ZrTiNb4Cd2 (P-4m2)

ZrTiNb4Cd2 was derived from TiNb2Sn (P42/mmc) by replacing Sn by Cd, then making a 1 + 1 superlattice of Ti and Zr (001) planes.

Method
Our DFT code relaxed the cell in r2SCAN, with our DFT code's soft PAW datasets, plane waves to 500 eV, Gaussian smearing of 0.1 eV. A copy was also relaxed with the hybrid HSE06 (our DFT code), PBEsol (our DFT code) and the machine-learned potential SevenNet-l3i5.

Computing times, on virtual CPUs of a shared AMD EPYC server
Method | k-points | One run
r2SCAN (our DFT code) | 7×7×7 | 68 s on 1 CPU
r2SCAN (VASP) | 7×7×7 | not given
PBEsol (our DFT code) | 7×7×7 | 35 s on 1 CPU
r2SCAN-L (VASP) | 7×7×7 | not given
r2SCAN+D3(BJ)-ATM (our DFT code) | 7×7×7 | 47 s on 1 CPU
HSE06 (our DFT code) | 7×7×7 | 62 s on 8 CPUs
HISS (our DFT code) | 7×7×7 | 73 s on 8 CPUs
SevenNet-l3i5 | n/a | under 1 s on 1 CPU
PBEsol+DMFT (w2dynamics) | 6×6×6 | not given
One run is the wall time to compute the 8-atom cell from scratch, at fixed geometry with those k-points, plus any analysis of its bands, orbitals and charges, which differs between methods. DMFT's k-points and times are for primitive cells, which can have fewer atoms, and one run covers its bands and all the iterations of its loop.

HSE06 tends to make a metal's bands too wide and its moments too large, so a GGA is often nearer to measurement. The density of states is a broadened average over interpolated bands, and can be 20% or more from the value at the Fermi level itself.

Properties
Property | r2SCAN | HSE06 | PBEsol | SevenNet-l3i5
Formation energy (eV/atom) | 0.101 | 0.146 | 0.093 | 0.072
Volume per atom (Å³) | 18.83 | 18.71 | 18.28 | 19.26
Bulk modulus (GPa) | n/a | n/a | 146 | 142
Density of states within 0.4 eV of E_F (states/eV per atom) | 1.14 | 0.88 | 1.20 | n/a
Shear modulus (GPa) | n/a | n/a | 40 | 24
Debye temperature from elasticity (K) | n/a | n/a | 280 | 217

It has no band gap in r2SCAN, and the states at the Fermi level are mainly Nb d. It has none in HSE06 or HISS either. Dynamical mean-field theory (PBEsol+DMFT in w2dynamics; U = 3 eV and J = 0.48 eV on Nb d; U = 3.7 eV and J = 0.57 eV on Ti d) describes the paramagnet at 600 K. Such results depend on U and J. The paramagnet is a Fermi liquid. It has a mass enhancement of 1.2 and no large unscreened d moment.

Stability
At 0 K, PBEsol finds no imaginary vibration at the zone centre. In r2SCAN it is unstable against its elements.

Structure
The crystal is tetragonal (P-4m2). Its primitive cell in POSCAR format:
ZrTiNb4Cd2
1.0
5.2894 0 0
0 5.2894 0
0 0 5.385
Zr Ti Nb Cd
1 1 4 2
Direct
0 0 0.25
0 0 0.75
0.7529 0.5 0.508
0.2471 0.5 0.508
0.5 0.7529 0.992
0.5 0.2471 0.992
0 0.5 0.9985
0.5 0 0.5015